Relaxed structures: MgZnHf2O6

Biaxial strain was applied to MgZnHf2O6 in the (11-20) plane. Positive strain is tensile. The atoms and the rest of the lattice relaxed, so that the only stress is the imposed one.

MgZnHf2O6 (R3), relaxed in r2SCAN (VASP):
{"group": "R3", "cell": {"a": 5.258, "c": 14.229}, "sites": [["Hf", "3a", 0, 0, 0.5046], ["Hf", "3a", 0, 0, 0.9996], ["Mg", "3a", 0, 0, 0.2946], ["O", "9b", 0.0297, 0.3539, 0.5707], ["O", "9b", 0.0398, 0.6796, 0.0681], ["Zn", "3a", 0, 0, 0.7821]]}

MgZnHf2O6 (R3), relaxed in PBEsol (VASP):
{"group": "R3", "cell": {"a": 5.256, "c": 14.204}, "sites": [["Hf", "3a", 0, 0, 0.0003], ["Hf", "3a", 0, 0, 0.4956], ["Mg", "3a", 0, 0, 0.706], ["O", "9b", 0.0099, 0.3122, 0.0961], ["O", "9b", 0.013, 0.7066, 0.5984], ["Zn", "3a", 0, 0, 0.2175]]}

MgZnHf2O6 (R3), -0.5% biaxial strain in the (11-20) plane, relaxed in r2SCAN (VASP):
10
Lattice="-4.0932 2.792 2.6381 -0.5213 5.5791 -0.0013 -4.0941 2.7931 -2.6405" pbc="T T T"
O -4.862 6.45 -1.795
O -4.546 3.66 -0.843
O -2.401 5.334 -0.744
Mg -2.567 3.286 -0.003
Hf -8.184 5.587 -0.001
Hf -4.393 5.638 -0.005
Zn -6.815 8.731 0.001
O -6.234 5.382 0.779
O -3.81 7.277 1.014
O -3.541 4.448 1.577

MgZnHf2O6 (R3), -0.5% biaxial strain in the (11-20) plane, relaxed in PBEsol (VASP):
10
Lattice="-4.0872 2.7853 2.6372 -0.5168 5.5715 -0.0015 -4.0883 2.7867 -2.6403" pbc="T T T"
O -4.847 6.441 -1.794
O -4.54 3.654 -0.843
O -2.396 5.326 -0.744
Mg -2.557 3.273 -0.003
Hf -8.172 5.575 -0.002
Hf -4.384 5.626 -0.006
Zn -6.807 8.719 0.001
O -6.225 5.368 0.773
O -3.803 7.262 1.019
O -3.535 4.441 1.575

MgZnHf2O6 (R3), +0.5% biaxial strain in the (11-20) plane, relaxed in r2SCAN (VASP):
10
Lattice="-4.1353 2.8213 2.6199 -0.5265 5.6352 0.0015 -4.1343 2.8199 -2.6169" pbc="T T T"
O -4.915 6.523 -1.77
O -4.589 3.704 -0.836
O -2.425 5.391 -0.731
Mg -2.59 3.325 0.003
Hf -4.44 5.686 0.005
Zn -6.873 8.818 -0.001
O -6.297 5.442 0.77
O -3.852 7.345 1.004
O -3.58 4.488 1.577
Hf -4.659 8.446 2.62

MgZnHf2O6 (R3), +0.5% biaxial strain in the (11-20) plane, relaxed in PBEsol (VASP):
10
Lattice="-4.1294 2.8147 2.6187 -0.522 5.6275 0.0016 -4.1283 2.8133 -2.6153" pbc="T T T"
O -4.9 6.514 -1.768
O -4.582 3.698 -0.835
O -2.421 5.384 -0.73
Mg -2.58 3.313 0.003
Hf -4.43 5.673 0.006
Zn -6.864 8.807 -0.001
O -6.289 5.428 0.764
O -3.845 7.33 1.008
O -3.574 4.481 1.577
Hf -4.65 8.433 2.619

MgZnHf2O6 (R3), +1% biaxial strain in the (11-20) plane, relaxed in r2SCAN (VASP):
10
Lattice="-4.1564 2.8361 2.6112 -0.5291 5.6632 0.0033 -4.1543 2.8332 -2.6047" pbc="T T T"
O -4.942 6.559 -1.757
O -4.61 3.725 -0.832
O -2.436 5.42 -0.724
Mg -2.602 3.346 0.006
Hf -4.463 5.71 0.011
Zn -6.902 8.861 -0.002
O -6.328 5.473 0.766
O -3.872 7.379 1
O -3.599 4.508 1.577
Hf -4.684 8.483 2.612

MgZnHf2O6 (R3), +1% biaxial strain in the (11-20) plane, relaxed in PBEsol (VASP):
10
Lattice="-4.1506 2.8295 2.6098 -0.5246 5.6555 0.0034 -4.1482 2.8265 -2.6028" pbc="T T T"
O -4.928 6.551 -1.755
O -4.604 3.72 -0.831
O -2.433 5.413 -0.722
Mg -2.593 3.334 0.007
Hf -4.454 5.697 0.012
Zn -6.891 8.848 -0.002
O -6.32 5.459 0.759
O -3.866 7.364 1.003
O -3.594 4.501 1.577
Hf -4.674 8.469 2.61

MgZnHf2O6 (R3), +1% biaxial strain in the (11-20) plane, other dimensions held, relaxed in r2SCAN (VASP):
10
Lattice="-4.1554 2.8346 2.6289 -0.5291 5.6632 0 -4.1554 2.8346 -2.6289" pbc="T T T"
O -4.942 6.563 -1.771
O -4.613 3.726 -0.846
O -2.436 5.423 -0.731
Mg -2.602 3.342 0.002
Hf -4.462 5.713 0.003
Zn -6.896 8.845 -0.005
Hf -8.833 11.317 -0.001
O -6.327 5.479 0.764
O -3.881 7.381 1.003
O -3.603 4.509 1.582

MgZnHf2O6 (R3), +1% biaxial strain in the (11-20) plane, other dimensions held, relaxed in PBEsol (VASP):
10
Lattice="-4.1494 2.828 2.6279 -0.5246 5.6555 0 -4.1494 2.828 -2.6279" pbc="T T T"
O -4.928 6.555 -1.769
O -4.606 3.721 -0.846
O -2.432 5.416 -0.73
Mg -2.593 3.329 0.002
Hf -4.452 5.701 0.003
Zn -6.883 8.83 -0.005
Hf -8.817 11.295 -0.002
O -6.319 5.466 0.757
O -3.875 7.366 1.007
O -3.599 4.502 1.582
